Computed properties of TiPt6Sn (P4/mmm)

The starting structure is a calculated one from the Alexandria database (agm005752971).

The geometry is from r2SCAN (our DFT code, 500 eV cutoff) under symmetry constraints. Values from the hybrid HSE06 (our DFT code), PBEsol (our DFT code) and the hybrid HSE12s+SOC (our DFT code) follow a separate relaxation.

Computing times, on virtual CPUs of a shared AMD EPYC server
Method | k-points | One run
r2SCAN (our DFT code) | 10×10×5 | 59 s on 1 CPU
r2SCAN (VASP) | 10×10×5 | not given
PBEsol (our DFT code) | 10×10×5 | 41 s on 1 CPU
r2SCAN+rVV10 (VASP) | 10×10×5 | not given
TM (VASP) | 10×10×5 | not given
HSE06 (our DFT code) | 8×8×4 | 67 s on 6 CPUs
HSE12s+SOC (our DFT code) | 8×8×4 | 2.3 min on 16 CPUs
One run is the wall time to compute the 8-atom cell from scratch, at fixed geometry with those k-points, plus any analysis of its bands, orbitals and charges, which differs between methods.

HSE06 tends to make a metal's bands too wide and its moments too large, so a GGA is often nearer to measurement. HSE12s+SOC tends to make a metal's bands too wide and its moments too large, so a GGA is often nearer to measurement. HSE12s is a refit of the screened hybrid HSE06, with more exact exchange of half the range. The density of states is a broadened average over interpolated bands, and can be 20% or more from the value at the Fermi level itself.

The crystal is tetragonal (P4/mmm). Its primitive cell in POSCAR format:
TiPt6Sn
1.0
3.9667 0 0
0 3.9667 0
0 0 7.9817
Ti Sn Pt
1 1 6
Direct
0 0 0
0 0 0.5
0.5 0.5 0
0.5 0.5 0.5
0 0.5 0.2378
0 0.5 0.7622
0.5 0 0.2378
0.5 0 0.7622

Property | Method and value
Formation energy (eV/atom) | r2SCAN gives −0.671, HSE06 gives −0.791, PBEsol gives −0.658
Volume per atom (Å³) | r2SCAN gives 15.70, HSE06 gives 15.56, PBEsol gives 15.46, HSE12s+SOC gives 15.44
Bulk modulus (GPa) | r2SCAN gives 235, HSE06 gives 240, PBEsol gives 243
Density of states at E_F (states/eV per atom) | r2SCAN gives 0.31, HSE06 gives 0.21, PBEsol gives 0.34, HSE12s+SOC gives 0.22
Shear modulus (GPa) | r2SCAN gives 80, HSE06 gives 87, PBEsol gives 85
Debye temperature from elasticity (K) | r2SCAN gives 285, HSE06 gives 296, PBEsol gives 292
Highest phonon at Γ (cm⁻¹) | HSE06 gives 235, PBEsol gives 237

It has no band gap in r2SCAN, and the states at the Fermi level are mainly Pt d. It has none in HSE06 or HSE12s+SOC either. Local-orbital vdW-DF in the program SIESTA disagrees on the volume per atom, giving 16.93 Å³.

At 0 K, PBEsol finds no imaginary vibration at the zone centre.